Relaxed structures: Al2AsSb

In Al2AsSb, one Sb atom in 8 (site 2 of 3) was replaced by P, Ge or Te. All runs used one cell of 32 atoms, in which the atoms and the lattice relaxed.

Al2AsSb (Cm), relaxed in r2SCAN:
{"group": "Cm", "cell": {"a": 7.802, "b": 25.149, "c": 3.895, "beta": 119.88}, "sites": [["Al", "4b", 0.0105, 0.0707, 0.0107], ["Al", "4b", 0.0204, 0.1897, 0.0205], ["Al", "4b", 0.481, 0.194, 0.9808], ["Al", "4b", 0.4867, 0.068, 0.9867], ["As", "4b", 0.172, 0.1298, 0.672], ["As", "4b", 0.3333, 0.2522, 0.3332], ["Sb", "2a", 0.3249, 0, 0.325], ["Sb", "2a", 0.3384, 0.5, 0.3385], ["Sb", "4b", 0.1645, 0.3706, 0.6643]]}

P substituting for Sb (site 2 of 3) in Al2AsSb (Cm), 1 in 8, relaxed in r2SCAN:
32
Lattice="-7.6817 0 0.0028 -3.8434 0 6.7544 -1.9192 12.4663 -3.3758" pbc="T T T"
As -3.884 9.235 -2.17
As -7.643 9.286 -2.181
As -5.761 6.178 -1.118
As -1.917 6.17 -1.113
Al -3.978 10.933 -0.167
Al -7.535 10.953 -0.158
Al -3.811 7.629 -0.071
Al -7.718 7.721 -0.118
Al -7.702 1.89 0.101
Al -3.87 4.662 0.082
Al -7.652 4.822 0.122
Al -3.832 1.596 0.19
Sb -5.758 9.263 1.089
Sb -9.605 9.407 1.115
As -5.724 3.181 1.195
As -1.965 3.231 1.206
Sb -7.685 0 2.098
P -3.826 0 2.158
As -7.679 6.296 2.265
As -3.842 6.289 2.258
Al -9.74 1.534 3.211
Al -5.616 1.513 3.217
Al -5.798 4.745 3.258
Al -9.574 4.838 3.308
Al -5.733 7.644 3.498
Al -9.632 7.805 3.461
Al -5.783 10.576 3.477
Al -9.594 10.87 3.569
Sb -7.686 3.059 4.49
Sb -3.839 3.203 4.465
Sb -9.687 0 5.68
Sb -5.678 0 5.679

P substituting for Sb (site 2 of 3) in Al2AsSb (Cm), 1 in 8, relaxed in PBEsol:
32
Lattice="-7.522 0 -0.0017 -3.7595 0 6.75 -1.8813 12.6023 -3.3758" pbc="T T T"
As -3.803 9.327 -2.156
As -7.486 9.375 -2.167
As -5.638 6.238 -1.133
As -1.879 6.199 -1.123
Al -7.363 11.079 -0.177
Al -3.917 11.065 -0.186
Al -3.723 7.691 -0.084
Al -7.561 7.765 -0.133
Al -7.543 1.909 0.116
Al -3.791 4.72 0.074
Al -3.748 1.644 0.19
Al -7.486 4.856 0.153
Sb -5.637 9.346 1.116
Sb -9.406 9.519 1.112
As -5.605 3.227 1.208
As -1.922 3.276 1.22
Sb -7.524 0 2.088
P -3.755 0 2.122
As -3.756 6.364 2.243
As -7.519 6.403 2.251
Al -9.558 1.537 3.188
Al -5.482 1.524 3.199
Al -5.68 4.838 3.243
Al -9.364 4.912 3.29
Al -9.431 7.882 3.448
Al -5.605 7.746 3.529
Al -5.662 10.693 3.492
Al -9.389 10.958 3.564
Sb -7.525 3.084 4.488
Sb -3.756 3.256 4.492
Sb -5.552 0 5.645
Sb -9.493 0 5.65

Ge substituting for Sb (site 2 of 3) in Al2AsSb (Cm), 1 in 8, relaxed in r2SCAN:
32
Lattice="-7.6153 0 0.0046 -3.8118 0 6.7842 -1.9018 12.615 -3.3898" pbc="T T T"
As -7.608 9.338 -2.187
As -3.814 9.319 -2.179
As -1.909 6.233 -1.121
As -5.704 6.261 -1.131
Al -3.924 11.04 -0.158
Al -3.781 7.709 -0.09
Al -7.645 7.76 -0.121
Al -7.496 11.054 -0.149
Al -7.628 1.888 0.108
Al -3.823 4.75 0.097
Al -7.598 4.851 0.141
Al -3.797 1.738 0.18
Sb -5.711 9.351 1.129
Sb -9.522 9.502 1.121
As -5.707 3.277 1.203
As -1.912 3.296 1.211
Sb -7.617 0 2.107
Ge -3.806 0 2.112
As -7.622 6.382 2.273
As -3.802 6.354 2.259
Al -9.637 1.575 3.237
Al -5.594 1.561 3.241
Al -9.494 4.906 3.305
Al -5.744 4.855 3.269
Al -5.696 7.764 3.531
Al -9.537 7.865 3.491
Al -5.726 10.727 3.498
Al -9.51 10.877 3.574
Sb -7.62 3.113 4.511
Sb -3.809 3.264 4.519
Sb -9.578 0 5.7
Sb -5.658 0 5.692

Ge substituting for Sb (site 2 of 3) in Al2AsSb (Cm), 1 in 8, relaxed in PBEsol:
32
Lattice="-7.4976 0 0.0007 -3.7495 0 6.7516 -1.8741 12.7416 -3.3754" pbc="T T T"
As -7.492 9.43 -2.172
As -3.754 9.404 -2.164
As -5.616 6.313 -1.134
As -1.88 6.266 -1.125
Al -7.369 11.146 -0.16
Al -3.876 11.132 -0.169
Al -7.533 7.813 -0.132
Al -3.716 7.77 -0.096
Al -7.512 1.901 0.111
Al -3.767 4.806 0.098
Al -3.735 1.778 0.177
Al -7.476 4.898 0.158
Sb -5.622 9.428 1.143
Sb -9.374 9.599 1.113
As -5.618 3.311 1.203
As -1.88 3.337 1.212
Sb -7.499 0 2.1
Ge -3.747 0 2.079
As -3.742 6.429 2.241
As -7.504 6.475 2.251
Al -9.499 1.61 3.208
Al -5.495 1.596 3.215
Al -5.659 4.929 3.244
Al -9.339 4.972 3.28
Al -5.602 7.844 3.533
Al -9.391 7.936 3.474
Al -5.638 10.841 3.486
Al -9.359 10.963 3.553
Sb -7.5 3.143 4.489
Sb -3.748 3.313 4.518
Sb -5.579 0 5.644
Sb -9.419 0 5.652

Te substituting for Sb (site 2 of 3) in Al2AsSb (Cm), 1 in 8, relaxed in r2SCAN:
32
Lattice="-7.7827 0 -0.0063 -3.8857 0 6.7648 -1.9485 12.6201 -3.3856" pbc="T T T"
As -3.911 9.349 -2.219
As -7.765 9.371 -2.215
As -5.847 6.235 -1.126
As -1.936 6.263 -1.134
Al -7.771 7.713 -0.135
Al -3.903 7.709 -0.134
Al -7.818 10.877 -0.073
Al -3.856 10.862 -0.077
Al -3.893 1.783 0.027
Al -7.782 1.804 0.064
Al -7.778 4.78 0.131
Al -3.894 4.794 0.154
Sb -9.726 9.307 1.111
Sb -5.84 9.374 1.089
As -5.817 3.249 1.17
As -1.963 3.271 1.167
Sb -7.79 0 2.187
Te -3.884 0 2.193
As -7.77 6.357 2.245
As -3.899 6.385 2.26
Al -9.737 4.911 3.245
Al -5.87 1.743 3.312
Al -9.69 1.759 3.302
Al -5.823 4.907 3.25
Al -9.728 10.837 3.407
Al -5.833 10.816 3.449
Al -9.728 7.826 3.533
Al -5.83 7.84 3.516
Sb -3.891 3.246 4.474
Sb -7.777 3.313 4.496
Sb -9.726 0 5.648
Sb -5.831 0 5.662

Te substituting for Sb (site 2 of 3) in Al2AsSb (Cm), 1 in 8, relaxed in PBEsol:
32
Lattice="-7.7116 0 -0.0036 -3.8526 0 6.7346 -1.9295 12.6561 -3.3691" pbc="T T T"
As -7.694 9.407 -2.197
As -3.874 9.39 -2.2
As -5.793 6.227 -1.124
As -1.92 6.256 -1.133
Al -7.7 7.726 -0.151
Al -3.868 7.722 -0.151
Al -7.749 10.92 -0.068
Al -3.818 10.91 -0.069
Al -3.857 1.786 0.031
Al -7.71 1.813 0.063
Al -7.711 4.792 0.143
Al -3.857 4.809 0.17
Sb -9.637 9.318 1.119
Sb -5.786 9.39 1.089
As -5.765 3.25 1.172
As -1.945 3.266 1.169
Sb -7.716 0 2.167
Te -3.85 0 2.187
As -7.702 6.4 2.232
As -3.863 6.43 2.245
Al -9.65 4.934 3.215
Al -5.771 4.93 3.218
Al -9.6 1.746 3.297
Al -5.82 1.736 3.302
Al -5.781 10.843 3.432
Al -9.639 10.87 3.397
Al -9.639 7.847 3.535
Al -5.781 7.864 3.513
Sb -7.708 3.338 4.488
Sb -3.856 3.266 4.458
Sb -9.643 0 5.62
Sb -5.776 0 5.629
